Relaxed structures from a DFT study of interstitial H in CeO2 (Fm-3m)

They can include metastable forms and reference structures, such as a clean host or a free molecule. Learned potentials proposed many of the starting structures, and made any amorphous part.

A periodic cell (Ce20HO40, charge +1), relaxed in r2SCAN:
61
Lattice="-2.7188 5.4377 8.1565 8.1565 5.4377 2.7188 -8.1565 5.4377 -2.7188" pbc="T T T"
O -4.097 6.789 -1.355
O -4.059 4.049 -1.337
O -6.731 6.867 -1.298
H -6.174 7.411 -0.734
Ce -2.694 2.681 -0.008
Ce 0.005 5.439 0.005
Ce -2.74 8.133 -0.007
Ce -5.371 5.309 0.057
O -6.8 6.807 1.333
O -4.103 9.484 1.339
O -1.367 9.511 1.337
O -4.055 4.032 1.372
O -1.371 4.087 1.382
O 1.362 4.069 1.358
O -4.085 6.753 1.368
O -1.363 6.798 1.366
O 1.358 6.803 1.353
O 1.363 9.545 1.357
Ce 2.708 5.43 2.704
Ce -2.728 5.461 2.737
Ce -5.456 8.159 2.713
Ce -0.003 8.154 2.713
Ce -2.727 10.854 2.708
Ce -0.121 2.792 2.78
O -1.393 4.106 4.105
O 1.316 4.085 4.086
O -4.083 6.807 4.081
O -1.359 6.815 4.093
O 1.365 6.79 4.071
O 4.098 6.766 4.069
O 6.836 6.792 4.077
O -9.537 9.523 4.086
O -6.81 9.532 4.091
O -4.081 9.514 4.075
O -1.352 9.535 4.055
O 1.384 9.498 4.071
O -4.084 12.221 4.079
O -1.386 12.264 4.078
Ce 2.741 8.127 5.43
Ce -2.715 8.169 5.43
Ce -5.439 10.866 5.445
Ce 0.002 10.906 5.404
Ce 0 5.457 5.452
Ce -2.751 13.589 5.455
O -4.067 6.773 6.793
O -1.356 6.81 6.83
O 1.371 6.819 6.786
O -4.061 9.499 6.806
O -1.336 9.538 6.769
O 1.373 9.54 6.753
O 4.069 9.513 6.801
O -4.093 12.22 6.802
O -1.368 12.243 6.792
O 1.349 12.248 6.778
Ce 0.061 8.23 8.032
Ce 2.718 10.883 8.144
Ce -0.005 13.589 8.148
Ce -2.749 16.273 8.127
O 1.359 9.512 9.475
O 4.071 9.509 9.521
O 1.363 12.226 9.504

A periodic cell (Ce20HO40, charge -1), relaxed in r2SCAN:
61
Lattice="-2.7188 5.4377 8.1565 8.1565 5.4377 2.7188 -8.1565 5.4377 -2.7188" pbc="T T T"
O -6.757 6.838 -1.408
Ce -2.729 2.732 -0.013
Ce -5.484 5.438 -0.007
Ce 0.009 5.438 0.002
Ce -2.73 8.144 -0.013
Ce 0.001 10.876 0.044
O -4.073 4.082 1.349
O -4.072 6.794 1.35
O -1.397 9.477 1.316
O 1.4 9.476 1.311
O -1.353 4.083 1.355
O 1.36 4.083 1.356
O -6.755 6.836 1.387
O -1.353 6.795 1.355
O 1.359 6.794 1.357
O -4.08 9.52 1.356
Ce 0.002 2.679 2.713
Ce -2.709 5.438 2.705
Ce 2.714 5.439 2.718
Ce -5.421 8.17 2.717
Ce 0.003 8.197 2.712
Ce -2.668 10.876 2.715
H 0.007 10.879 2.695
O 6.759 6.838 4.036
O -1.355 4.083 4.067
O 1.359 4.082 4.07
O -4.071 6.796 4.073
O -1.354 6.795 4.068
O 1.358 6.795 4.069
O 4.076 6.794 4.075
O -9.515 9.519 4.067
O -6.792 9.519 4.068
O -4.074 9.52 4.075
O -1.39 9.481 4.109
O 1.4 9.479 4.106
O -4.074 12.232 4.076
O -1.389 12.273 4.11
Ce -0.004 5.438 5.424
Ce -2.721 8.145 5.444
Ce 2.736 8.145 5.436
Ce -5.434 10.876 5.431
Ce 0.005 10.877 5.387
Ce -2.721 13.608 5.444
O -4.079 6.794 6.79
O -1.359 6.794 6.785
O 1.365 6.795 6.787
O -6.792 9.52 6.786
O -4.075 9.519 6.793
O -1.352 9.52 6.793
O 1.366 9.521 6.789
O 4.085 9.519 6.792
O -6.792 12.232 6.785
O -4.075 12.232 6.794
O -1.352 12.23 6.793
O 1.366 12.231 6.79
Ce 0.01 8.169 8.135
Ce 0.01 13.582 8.136
Ce 2.724 10.876 8.15
O 1.36 9.519 9.507
O 4.077 9.518 9.507
O 1.359 12.233 9.507

A periodic cell (Ce20HO40, atomic moments summing to 0.7 μB), relaxed in r2SCAN:
61
Lattice="-2.7188 5.4377 8.1565 8.1565 5.4377 2.7188 -8.1565 5.4377 -2.7188" pbc="T T T"
O -6.782 6.81 -1.378
Ce -2.717 2.724 -0.009
Ce -5.44 5.438 -0.005
Ce -2.717 8.153 -0.009
O -4.073 4.081 1.35
O -1.367 9.504 1.34
O 1.375 9.504 1.341
O -1.354 4.08 1.355
O 1.36 4.081 1.354
O -6.783 6.811 1.364
O -4.073 6.796 1.35
O -1.354 6.796 1.355
O 1.36 6.796 1.355
O -4.077 9.518 1.354
Ce 0.003 2.719 2.712
Ce -2.712 5.438 2.712
Ce 2.719 5.438 2.712
Ce -5.432 8.162 2.713
Ce 0.003 8.158 2.712
Ce -2.71 10.876 2.71
H 0.005 10.877 2.706
O -1.353 4.08 4.069
O 1.361 4.081 4.069
O -4.076 6.798 4.071
O -1.353 6.797 4.069
O 1.361 6.797 4.068
O 4.08 6.796 4.074
O 6.79 6.81 4.059
O -9.515 9.519 4.07
O -6.794 9.516 4.071
O -4.077 9.519 4.068
O -1.368 9.505 4.082
O 1.374 9.505 4.083
O -4.077 12.233 4.068
O -1.368 12.248 4.082
Ce 0.003 5.438 5.427
Ce -2.717 8.153 5.432
Ce 2.724 8.153 5.432
Ce -5.434 10.876 5.431
Ce 0.001 10.876 5.425
Ce -2.717 13.599 5.433
O -4.071 6.795 6.789
O -1.359 6.796 6.788
O 1.362 6.798 6.791
O -6.792 9.519 6.793
O -4.074 9.516 6.789
O -1.354 9.518 6.792
O 1.359 9.518 6.791
O 4.081 9.516 6.789
O -6.792 12.234 6.793
O -4.074 12.236 6.79
O -1.354 12.233 6.792
O 1.36 12.233 6.792
Ce 0.005 8.161 8.148
Ce 2.722 10.876 8.149
Ce 0.005 13.591 8.147
Ce -2.714 5.438 8.155
Ce -2.716 10.876 8.153
O 1.363 9.516 9.509
O 4.085 9.519 9.507
O 1.363 12.236 9.509

A periodic cell (Ce20HO40, charge +1), relaxed in r2SCAN:
61
Lattice="-2.7188 5.4377 8.1565 8.1565 5.4377 2.7188 -8.1565 5.4377 -2.7188" pbc="T T T"
O -6.772 6.802 -1.4
Ce -2.701 2.705 -0.035
Ce -0.029 5.434 -0.007
Ce -5.411 5.467 -0.036
Ce -2.722 8.144 -0.05
O -4.067 4.023 1.339
O -1.357 4.063 1.337
O 1.365 4.071 1.325
O -6.823 6.807 1.334
O -4.087 6.765 1.324
O -1.374 6.782 1.337
O 1.348 6.786 1.34
O -4.072 9.475 1.293
O -1.347 9.484 1.332
O 1.364 9.516 1.399
Ce 0.014 2.726 2.683
Ce -2.722 5.415 2.688
Ce 2.722 5.414 2.668
Ce -5.448 8.149 2.682
Ce -0.015 8.117 2.688
Ce -2.69 10.816 2.675
O 1.364 4.083 4.047
O -4.096 6.765 4.043
O -1.356 6.805 4.043
O -4.074 9.477 4.032
O -1.356 4.096 4.066
O 4.129 6.73 4.053
O 1.4 6.787 4.051
O 6.824 6.777 4.054
O -6.795 9.51 4.054
O -1.355 9.537 4.052
O 1.366 9.519 4.113
O -9.513 9.553 4.084
O -4.035 12.176 4.063
O -1.386 12.275 4.061
H 1.359 9.533 5.138
Ce 0.014 5.441 5.411
Ce 2.877 7.981 5.434
Ce -2.72 8.158 5.407
Ce -5.435 10.856 5.42
Ce -0.151 11.038 5.447
Ce -2.739 13.643 5.439
O 1.359 9.517 6.59
O -4.073 6.796 6.756
O -1.341 6.835 6.758
O 1.403 6.778 6.774
O -6.792 9.529 6.779
O -4.083 9.508 6.767
O 4.084 9.472 6.782
O -1.379 9.577 6.777
O -6.801 12.241 6.764
O -4.094 12.239 6.774
O -1.406 12.298 6.796
O 1.314 12.253 6.786
Ce -2.708 5.451 8.14
Ce 0.008 8.162 8.089
Ce 2.705 10.879 8.103
Ce 0.003 13.622 8.168
O 1.356 9.518 9.401
O 4.071 9.536 9.493
O 1.362 12.239 9.495

A periodic cell (Ce20HO40, charge +1), relaxed in r2SCAN:
61
Lattice="-2.7188 5.4377 8.1565 8.1565 5.4377 2.7188 -8.1565 5.4377 -2.7188" pbc="T T T"
O -6.791 6.779 -1.369
O -4.06 6.807 -1.352
Ce -2.731 2.728 -0.003
Ce -5.461 5.428 -0.009
Ce 0.045 5.358 0.049
Ce -2.872 8.231 0.088
O -4.083 4.104 1.343
O -1.348 4.08 1.346
O -1.391 6.822 1.35
O 1.319 9.5 1.338
O 1.373 4.056 1.369
O 4.062 4.101 1.388
O -6.815 6.798 1.362
O -4.126 6.833 1.368
O 1.335 6.775 1.361
O 4.061 6.811 1.365
O -1.419 9.538 1.381
O -4.129 9.551 1.391
Ce 0.019 2.71 2.699
Ce -2.727 5.477 2.692
Ce 2.694 5.475 2.736
Ce -5.485 8.163 2.744
Ce -0.033 8.169 2.715
Ce -2.731 10.902 2.731
O -1.351 4.11 4.03
O -9.516 9.528 4.03
O 1.339 4.091 4.084
O -4.097 6.815 4.081
O -1.378 6.821 4.071
O 1.344 6.82 4.081
O 4.068 6.825 4.09
O 6.794 6.807 4.064
O -6.814 9.519 4.086
O -4.11 9.535 4.089
O -1.382 9.539 4.094
O 1.346 9.525 4.076
O -4.078 12.259 4.102
O -1.355 12.267 4.055
Ce -2.643 13.668 5.295
Ce -0.007 5.46 5.427
Ce -2.736 8.165 5.435
Ce 2.713 8.175 5.432
Ce -5.478 10.852 5.409
Ce -0.008 10.879 5.446
O -4.094 6.782 6.789
O -1.368 6.804 6.79
O 1.36 6.786 6.798
O -6.82 9.525 6.778
O -4.091 9.547 6.793
O -1.355 9.507 6.818
O 1.369 9.509 6.809
O 4.094 9.548 6.779
O -1.37 12.243 6.785
O 1.345 12.228 6.809
O -4.02 12.259 6.859
H -3.589 13.006 7.299
Ce -0.027 13.586 8.148
Ce 0.004 8.139 8.151
Ce 2.713 10.878 8.165
O 4.089 9.444 9.538
Ce 5.416 10.867 10.862

A periodic cell (Ce39HO78, charge +1), relaxed in r2SCAN:
118
Lattice="-8.1565 5.4377 8.1565 -8.1565 -8.1565 5.4377 8.1565 5.4377 8.1565" pbc="T T T"
O -1.358 -1.354 1.343
Ce -2.721 0.006 2.718
O -4.049 -4.049 4.037
O -4.064 -1.345 4.068
O -1.338 -1.336 4.067
O -4.085 1.365 4.084
O -1.383 1.392 4.093
O 1.36 1.364 4.064
Ce -5.364 -5.365 5.314
Ce -2.698 -2.696 5.436
Ce -5.435 0.002 5.433
Ce 0.008 0.012 5.445
Ce 2.708 2.711 5.43
Ce -2.747 2.727 5.468
O -6.795 -4.086 6.795
O -4.073 -4.071 6.754
O -6.796 -1.362 6.793
O -4.075 -1.355 6.791
O -1.355 -1.351 6.793
O -6.796 1.361 6.797
O -4.085 1.369 6.806
O -1.365 1.366 6.804
O 1.354 1.362 6.787
O -6.817 4.079 6.802
O -4.096 4.095 6.822
O -1.372 4.089 6.814
O 1.354 4.081 6.794
O 4.072 4.074 6.779
O -6.726 -6.722 6.867
H -6.164 -6.166 7.433
Ce -5.447 -2.719 8.144
Ce -8.28 -5.363 8.229
Ce -8.149 0.004 8.155
Ce -2.721 -0.004 8.157
Ce -5.443 2.713 8.162
Ce -0.003 2.724 8.155
O -6.839 -4.068 9.518
O -4.105 -4.103 9.485
O -9.558 -4.049 9.545
O -4.081 -1.374 9.51
O -1.363 -1.364 9.515
O -9.514 -1.344 9.515
O -6.796 -1.349 9.515
O -4.072 1.347 9.52
O -9.508 1.369 9.51
O -6.793 1.38 9.519
O -1.354 1.35 9.526
O 1.36 1.364 9.505
O -6.791 4.118 9.523
O -4.064 4.054 9.547
O -1.356 4.074 9.524
O 1.362 4.084 9.509
O 4.082 4.087 9.502
Ce 2.723 2.745 10.845
Ce -8.155 -2.699 10.894
Ce -2.732 -2.728 10.859
Ce -10.85 0.011 10.85
Ce -5.432 -0.002 10.875
Ce 0.004 -0.007 10.869
Ce -8.152 2.719 10.876
Ce -2.69 2.69 10.883
Ce -5.363 5.314 10.948
Ce 0.003 5.435 10.876
O -6.794 -1.356 12.236
O -4.074 -1.367 12.231
O -1.359 -1.38 12.234
O -12.22 -1.331 12.216
O -9.511 -1.348 12.236
O -4.063 1.338 12.243
O -9.501 1.376 12.229
O -6.789 1.355 12.239
O 1.39 1.371 12.211
O -1.343 4.065 12.241
O 1.371 4.08 12.23
O -4.074 6.756 12.236
O -1.359 6.79 12.23
O 1.357 6.796 12.235
O -1.336 1.339 12.251
O -4.049 4.035 12.26
O -6.768 4.06 12.252
Ce -10.87 -2.709 13.606
Ce -5.438 -2.715 13.585
Ce -8.153 0.005 13.596
Ce -2.722 -0.009 13.594
Ce -5.436 2.69 13.621
Ce 0.012 2.724 13.6
Ce -2.7 5.436 13.607
Ce -0.005 8.148 13.582
O -9.515 1.364 14.949
O -4.08 6.796 14.945
O -1.363 9.514 14.949
O -12.244 -1.359 14.954
O -9.519 -1.36 14.952
O -6.792 -1.359 14.953
O -4.062 -1.359 14.954
O -1.321 -1.353 14.959
O -6.8 1.356 14.963
O -4.085 1.356 14.964
O -1.381 1.373 14.981
O -6.799 4.078 14.963
O -4.081 4.079 14.963
O -1.356 4.082 14.957
O -1.358 6.797 14.952
Ce -10.878 -0.009 16.3
Ce -5.442 -0.004 16.32
Ce -8.163 2.717 16.316
Ce -2.746 2.744 16.32
Ce -5.442 5.444 16.312
Ce -2.729 8.152 16.299
Ce -0.036 10.842 16.279
O -9.532 1.353 17.668
O -6.808 1.359 17.678
O -4.101 1.367 17.69
O -6.801 4.078 17.691
O -4.082 4.086 17.671
O -4.075 6.805 17.654
Ce -5.446 2.72 19.031
O -6.792 4.082 20.429

A periodic cell (Ce39HO78, charge -1), relaxed in r2SCAN:
118
Lattice="-8.1565 5.4377 8.1565 -8.1565 -8.1565 5.4377 8.1565 5.4377 8.1565" pbc="T T T"
Ce -0.001 0 0.047
O -1.402 -1.4 1.319
Ce -2.673 0 2.718
H -0.001 0.001 2.715
O -4.077 -4.076 4.074
O -4.084 -1.356 4.076
O -1.4 -1.399 4.118
O -4.083 1.357 4.074
O -1.4 1.4 4.118
O 1.399 1.4 4.117
Ce -5.434 -5.433 5.431
Ce -2.724 -2.724 5.445
Ce -5.435 -0.002 5.431
Ce -0.001 0.001 5.391
Ce -2.725 2.726 5.443
Ce 2.722 2.726 5.443
O -6.758 -6.756 6.756
O -6.801 -4.074 6.801
O -4.081 -4.081 6.802
O -6.799 -1.358 6.799
O -4.082 -1.361 6.798
O -1.357 -1.358 6.802
O -6.798 1.36 6.793
O -4.078 1.356 6.795
O -1.357 1.355 6.801
O 1.355 1.356 6.802
O -6.802 4.083 6.792
O -4.081 4.083 6.799
O -1.361 4.079 6.802
O 1.358 4.078 6.801
O 4.079 4.083 6.8
Ce -8.158 -5.484 8.156
Ce -5.445 -2.722 8.159
Ce -8.158 0.007 8.159
Ce -2.714 -0.002 8.154
Ce -5.434 2.712 8.151
Ce -0.001 2.711 8.153
Ce -2.724 5.44 8.163
Ce 2.721 5.44 8.163
O -9.514 -4.074 9.515
O -6.801 -4.074 9.515
O -4.076 -4.076 9.517
O -9.516 -1.359 9.516
O -6.8 -1.359 9.516
O -4.079 -1.359 9.516
O -1.359 -1.359 9.515
O -9.514 1.355 9.516
O -6.801 1.355 9.517
O -4.076 1.358 9.514
O -1.361 1.359 9.518
O 1.358 1.359 9.517
O -6.758 4.038 9.475
O -4.075 4.081 9.52
O -1.359 4.078 9.517
O 1.357 4.078 9.518
O 4.072 4.081 9.519
Ce -8.158 -2.725 10.873
Ce -2.714 -2.716 10.879
Ce -10.871 0.003 10.873
Ce -5.444 0.003 10.873
Ce -0.001 -0.002 10.882
Ce -2.724 2.726 10.873
Ce 2.722 2.726 10.873
Ce -8.158 2.766 10.876
Ce -5.486 5.438 10.875
Ce -0.001 5.438 10.875
O -12.233 -1.358 12.233
O -9.516 -1.361 12.233
O -6.799 -1.361 12.234
O -4.082 -1.358 12.233
O -1.358 -1.36 12.23
O -9.514 1.355 12.231
O -6.801 1.355 12.23
O -4.081 1.362 12.231
O -1.36 1.363 12.234
O 1.358 1.364 12.235
O -4.075 4.082 12.232
O -1.359 4.08 12.236
O 1.358 4.08 12.235
O -4.075 6.795 12.231
O -1.359 6.798 12.232
O 1.357 6.798 12.233
O -6.759 4.039 12.275
Ce -8.158 0.004 13.586
Ce -2.724 0.005 13.587
Ce -5.434 2.714 13.601
Ce -0.001 2.715 13.603
Ce -2.723 5.436 13.587
Ce -0.001 8.165 13.598
O -1.401 -1.319 14.912
O -1.36 6.797 14.95
O -1.357 9.52 14.948
O -12.231 -1.363 14.955
O -9.516 -1.361 14.953
O -6.799 -1.361 14.952
O -4.084 -1.363 14.956
O -9.516 1.355 14.954
O -6.799 1.355 14.954
O -4.077 1.357 14.957
O -1.357 1.364 14.958
O -6.801 4.079 14.957
O -4.077 4.077 14.955
O -1.36 4.08 14.954
O -4.081 6.793 14.95
Ce -10.88 -0.007 16.315
Ce -5.435 -0.007 16.315
Ce -8.157 2.721 16.307
Ce -2.714 2.716 16.316
Ce -5.444 5.435 16.31
Ce -2.724 8.15 16.308
O -9.517 1.36 17.671
O -6.798 1.36 17.67
O -4.082 1.362 17.674
O -6.8 4.079 17.672
O -4.079 4.078 17.672
O -4.082 6.796 17.671
Ce -5.445 2.722 19.035
O -6.801 4.077 20.386

A periodic cell (Ce20HO40, charge +1), relaxed in HSE06:
61
Lattice="-2.7188 5.4377 8.1565 8.1565 5.4377 2.7188 -8.1565 5.4377 -2.7188" pbc="T T T"
O -4.085 6.786 -1.353
O -4.059 4.047 -1.333
O -6.724 6.876 -1.291
H -6.162 7.421 -0.722
Ce -2.692 2.678 -0.01
Ce 0.008 5.437 0.008
Ce -2.744 8.127 -0.008
Ce -5.367 5.298 0.061
O -6.804 6.806 1.345
O -4.107 9.479 1.338
O -1.373 9.509 1.336
O -4.062 4.031 1.369
O -1.372 4.084 1.388
O 1.362 4.085 1.358
O -4.083 6.746 1.37
O -1.361 6.796 1.368
O 1.357 6.809 1.352
O 1.36 9.55 1.354
Ce 2.706 5.427 2.701
Ce -2.731 5.465 2.737
Ce -5.459 8.154 2.712
Ce -0.004 8.156 2.712
Ce -2.728 10.855 2.707
Ce -0.129 2.798 2.784
O -1.39 4.105 4.098
O 1.312 4.086 4.091
O -4.083 6.804 4.081
O -1.359 6.817 4.095
O 1.366 6.79 4.068
O 4.101 6.763 4.07
O 6.838 6.791 4.071
O -9.54 9.52 4.081
O -6.808 9.536 4.095
O -4.079 9.514 4.075
O -1.351 9.539 4.054
O 1.388 9.498 4.067
O -4.087 12.222 4.078
O -1.385 12.27 4.075
Ce 2.742 8.123 5.43
Ce -2.717 8.166 5.431
Ce -5.437 10.871 5.448
Ce 0.003 10.912 5.402
Ce 0.001 5.457 5.453
Ce -2.75 13.584 5.452
O -4.073 6.77 6.792
O -1.354 6.808 6.833
O 1.367 6.826 6.783
O -4.058 9.497 6.806
O -1.331 9.535 6.766
O 1.368 9.538 6.757
O 4.068 9.513 6.803
O -4.087 12.22 6.803
O -1.367 12.243 6.794
O 1.348 12.251 6.782
Ce 0.065 8.237 8.026
Ce 2.718 10.885 8.144
Ce -0.007 13.592 8.148
Ce -2.761 16.258 8.113
O 1.362 9.512 9.47
O 4.074 9.505 9.519
O 1.361 12.224 9.504

A periodic cell (Ce20HO40, charge -1), relaxed in HSE06:
61
Lattice="-2.7188 5.4377 8.1565 8.1565 5.4377 2.7188 -8.1565 5.4377 -2.7188" pbc="T T T"
O -6.749 6.846 -1.417
Ce -2.735 2.738 -0.015
Ce -5.495 5.438 -0.009
Ce 0.013 5.438 0.007
Ce -2.735 8.139 -0.015
Ce 0 10.876 0.056
O -4.073 4.083 1.348
O -4.072 6.793 1.348
O -1.406 9.469 1.309
O 1.407 9.468 1.303
O -1.352 4.082 1.355
O 1.36 4.082 1.357
O -6.746 6.844 1.394
O -1.352 6.795 1.355
O 1.36 6.795 1.358
O -4.079 9.521 1.357
Ce 0.003 2.669 2.712
Ce -2.703 5.438 2.702
Ce 2.709 5.438 2.722
Ce -5.415 8.176 2.718
Ce 0.003 8.206 2.712
Ce -2.657 10.876 2.715
H 0.007 10.878 2.697
O 6.75 6.847 4.028
O -1.354 4.081 4.066
O 1.357 4.081 4.07
O -4.071 6.795 4.073
O -1.354 6.796 4.066
O 1.357 6.795 4.069
O 4.077 6.793 4.076
O -9.517 9.521 4.068
O -6.791 9.519 4.067
O -4.072 9.521 4.078
O -1.398 9.471 4.119
O 1.411 9.47 4.113
O -4.072 12.231 4.077
O -1.397 12.282 4.119
Ce -0.007 5.438 5.419
Ce -2.722 8.138 5.45
Ce 2.741 8.139 5.437
Ce -5.434 10.876 5.431
Ce 0.006 10.876 5.375
Ce -2.723 13.614 5.45
O -4.082 6.793 6.793
O -1.36 6.793 6.786
O 1.365 6.795 6.786
O -6.795 9.521 6.784
O -4.076 9.519 6.794
O -1.351 9.521 6.793
O 1.369 9.521 6.787
O 4.086 9.519 6.792
O -6.795 12.231 6.783
O -4.076 12.233 6.795
O -1.351 12.23 6.793
O 1.369 12.231 6.788
Ce 0.011 8.175 8.13
Ce 0.011 13.577 8.13
Ce 2.723 10.876 8.15
O 1.358 9.519 9.507
O 4.075 9.521 9.51
O 1.358 12.233 9.507

A periodic cell (Ce20HO40, net moment 1 μB), relaxed in HSE06:
61
Lattice="-2.7188 5.4377 8.1565 8.1565 5.4377 2.7188 -8.1565 5.4377 -2.7188" pbc="T T T"
O -4.036 4.048 -1.342
O -6.704 6.889 -1.27
H -6.152 7.44 -0.701
Ce -2.695 2.677 -0.018
Ce 0.007 5.437 0.008
Ce -2.741 8.131 -0.015
Ce -5.366 5.284 0.058
O -4.136 9.477 1.334
O -4.066 4.023 1.358
O -1.38 4.096 1.375
O 1.347 4.082 1.362
O -4.089 6.745 1.356
O -6.806 6.8 1.357
O -1.366 6.786 1.356
O 1.344 6.791 1.355
O 4.057 6.781 1.353
O -1.43 9.463 1.397
O 1.421 9.49 1.412
Ce 2.694 5.424 2.698
Ce -2.735 5.468 2.726
Ce -5.46 8.151 2.708
Ce -0.011 8.151 2.712
Ce -2.732 10.852 2.708
Ce -0.152 2.799 2.783
O -9.472 9.469 4.029
O -1.402 4.113 4.076
O 1.299 4.079 4.093
O -4.083 6.804 4.055
O -1.369 6.818 4.068
O 1.354 6.788 4.071
O 4.074 6.756 4.069
O 6.774 6.846 4.13
O -6.779 9.538 4.093
O -4.066 9.511 4.068
O -1.342 9.543 4.078
O 1.387 9.498 4.09
O -4.08 12.224 4.076
O -1.38 12.27 4.102
Ce 2.745 8.121 5.43
Ce -2.715 8.17 5.427
Ce -5.426 10.872 5.449
Ce 0.002 10.913 5.409
Ce 0.002 5.452 5.45
Ce -2.749 13.593 5.46
O -4.123 6.827 6.739
O 1.39 6.821 6.78
O -1.297 6.861 6.772
O -4.047 9.512 6.8
O -1.328 9.546 6.777
O 1.374 9.536 6.763
O 4.067 9.518 6.779
O -6.788 12.219 6.789
O -4.078 12.213 6.799
O -1.363 12.229 6.806
O 1.353 12.252 6.787
Ce 0.069 8.236 8.016
Ce 2.725 10.884 8.149
Ce -0.004 13.586 8.146
Ce -2.739 16.283 8.135
O 1.337 9.513 9.476
O 4.024 9.462 9.471

A periodic cell (Ce20HO40, net moment 1 μB), relaxed in HSE06:
61
Lattice="-2.7188 5.4377 8.1565 8.1565 5.4377 2.7188 -8.1565 5.4377 -2.7188" pbc="T T T"
O -6.78 6.811 -1.381
Ce -2.719 2.724 -0.01
Ce -5.434 5.438 -0.007
Ce -2.719 8.153 -0.01
O -4.072 4.081 1.349
O -4.072 6.796 1.35
O -1.37 9.503 1.339
O 1.376 9.503 1.338
O -1.354 4.081 1.354
O 1.361 4.081 1.354
O -6.78 6.811 1.365
O -1.354 6.796 1.354
O 1.361 6.796 1.355
O -4.077 9.518 1.355
Ce 0.003 2.722 2.712
Ce -2.714 5.438 2.71
Ce 2.72 5.438 2.713
Ce -5.431 8.161 2.714
Ce 0.003 8.155 2.712
Ce -2.716 10.876 2.712
H 0.004 10.876 2.709
O -1.354 4.081 4.068
O 1.36 4.081 4.07
O -4.074 6.798 4.071
O -1.355 6.796 4.069
O 1.36 6.796 4.069
O 4.079 6.796 4.074
O 6.786 6.811 4.057
O -9.515 9.518 4.069
O -6.794 9.516 4.07
O -4.077 9.519 4.07
O -1.369 9.504 4.085
O 1.377 9.504 4.085
O -4.077 12.233 4.07
O -1.369 12.249 4.085
Ce 0.002 5.438 5.429
Ce -2.718 8.153 5.434
Ce 2.726 8.153 5.433
Ce -5.434 10.876 5.431
Ce 0.003 10.876 5.431
Ce -2.718 13.599 5.434
O -4.074 6.796 6.788
O -1.359 6.796 6.787
O 1.363 6.798 6.79
O -6.791 9.519 6.791
O -4.075 9.516 6.79
O -1.353 9.518 6.793
O 1.362 9.519 6.792
O 4.082 9.516 6.79
O -6.791 12.233 6.79
O -4.075 12.236 6.791
O -1.353 12.234 6.792
O 1.362 12.233 6.792
Ce -2.716 5.438 8.149
Ce 0.006 8.161 8.146
Ce 2.722 10.876 8.149
Ce 0.006 13.591 8.146
Ce -2.714 10.876 8.151
O 1.362 9.517 9.509
O 4.082 9.519 9.506
O 1.362 12.236 9.508

A periodic cell (Ce20HO40, charge +1), relaxed in DD-RSH-CAM:
61
Lattice="-2.7188 5.4377 8.1565 8.1565 5.4377 2.7188 -8.1565 5.4377 -2.7188" pbc="T T T"
O -4.063 6.782 -1.355
O -4.063 4.046 -1.331
O -6.708 6.896 -1.275
H -6.147 7.429 -0.709
Ce -2.689 2.673 -0.013
Ce 0.01 5.438 0.01
Ce -2.75 8.121 -0.009
Ce -5.36 5.283 0.066
O 1.354 6.821 1.349
O -4.112 9.479 1.335
O -1.379 9.508 1.342
O -4.066 4.032 1.368
O -1.375 4.08 1.389
O 1.361 4.109 1.356
O -4.081 6.748 1.368
O -6.807 6.801 1.366
O -1.36 6.793 1.365
O 1.356 9.555 1.35
Ce 2.702 5.425 2.698
Ce -2.735 5.472 2.737
Ce -5.462 8.152 2.71
Ce -0.007 8.158 2.711
Ce -2.729 10.85 2.705
Ce -0.143 2.804 2.788
O -1.389 4.103 4.094
O 1.312 4.082 4.093
O -4.083 6.805 4.077
O -1.361 6.815 4.092
O 1.366 6.787 4.065
O 4.103 6.767 4.077
O 6.84 6.79 4.065
O -9.537 9.512 4.075
O -6.804 9.536 4.096
O -4.073 9.513 4.073
O -1.349 9.537 4.056
O 1.39 9.495 4.064
O -4.091 12.221 4.081
O -1.388 12.269 4.073
Ce 2.744 8.116 5.431
Ce -2.719 8.166 5.429
Ce 0.003 10.915 5.398
Ce 0.003 5.455 5.454
Ce -5.434 10.873 5.451
Ce -2.75 13.579 5.451
O -4.083 6.775 6.786
O -1.358 6.803 6.832
O 1.361 6.826 6.778
O -4.061 9.502 6.804
O -1.335 9.527 6.768
O 1.365 9.538 6.755
O 4.067 9.512 6.805
O -4.079 12.229 6.799
O -1.361 12.236 6.792
O 1.351 12.249 6.793
Ce 0.068 8.244 8.011
Ce 2.716 10.891 8.146
Ce -0.007 13.592 8.146
Ce -2.773 16.245 8.102
O 1.366 9.509 9.466
O 4.084 9.515 9.53
O 1.355 12.223 9.511

A periodic cell (Ce20HO40, net moment 1 μB), relaxed in DD-RSH-CAM:
61
Lattice="-2.7188 5.4377 8.1565 8.1565 5.4377 2.7188 -8.1565 5.4377 -2.7188" pbc="T T T"
O -6.78 6.811 -1.381
Ce -2.719 2.724 -0.01
Ce -5.433 5.438 -0.008
Ce -2.719 8.153 -0.01
O -4.072 4.08 1.349
O -4.072 6.796 1.349
O -1.371 9.503 1.339
O 1.376 9.503 1.337
O -1.354 4.081 1.354
O 1.361 4.081 1.354
O -6.779 6.811 1.365
O -1.353 6.796 1.353
O 1.361 6.796 1.355
O -4.078 9.518 1.355
Ce 0.003 2.722 2.712
Ce -2.713 5.438 2.71
Ce 2.72 5.438 2.713
Ce -5.431 8.161 2.714
Ce 0.003 8.155 2.711
Ce -2.717 10.876 2.712
H 0.004 10.876 2.71
O -1.354 4.081 4.068
O 1.36 4.081 4.07
O -4.074 6.798 4.071
O -1.355 6.796 4.069
O 1.36 6.796 4.069
O 4.078 6.796 4.074
O 6.786 6.811 4.058
O -9.516 9.518 4.068
O -6.794 9.516 4.07
O -4.077 9.519 4.071
O -1.369 9.504 4.085
O 1.377 9.504 4.084
O -4.077 12.233 4.071
O -1.369 12.249 4.086
Ce 0.002 5.438 5.428
Ce -2.718 8.153 5.434
Ce 2.726 8.153 5.433
Ce -5.434 10.876 5.431
Ce 0.004 10.876 5.432
Ce -2.718 13.599 5.434
O -4.075 6.796 6.788
O -1.359 6.796 6.786
O 1.362 6.798 6.79
O -6.791 9.519 6.79
O -4.075 9.516 6.79
O -1.353 9.518 6.793
O 1.363 9.519 6.792
O 4.082 9.516 6.79
O -6.791 12.233 6.79
O -4.075 12.236 6.791
O -1.353 12.234 6.793
O 1.362 12.233 6.792
Ce -2.716 5.438 8.148
Ce 0.006 8.161 8.146
Ce 2.722 10.876 8.149
Ce 0.006 13.591 8.146
Ce -2.714 10.876 8.151
O 1.362 9.516 9.509
O 4.082 9.519 9.506
O 1.362 12.236 9.509
